Relaxed structures: LaSn3

In LaSn3, every Sn atom was replaced by In, Pb or Bi. Each began in the structure of LaSn3, and the atoms and the lattice relaxed within its symmetry.

LaSn3 (Pm-3m), relaxed in PBE+D3 (GPAW):
{"group": "Pm-3m", "cell": {"a": 4.764}, "sites": [["La", "1a", 0, 0, 0], ["Sn", "3c", 0, 0.5, 0.5]]}

LaBi3 (Pm-3m), relaxed in PBE+D3 (GPAW):
{"group": "Pm-3m", "cell": {"a": 4.961}, "sites": [["Bi", "3c", 0, 0.5, 0.5], ["La", "1a", 0, 0, 0]]}
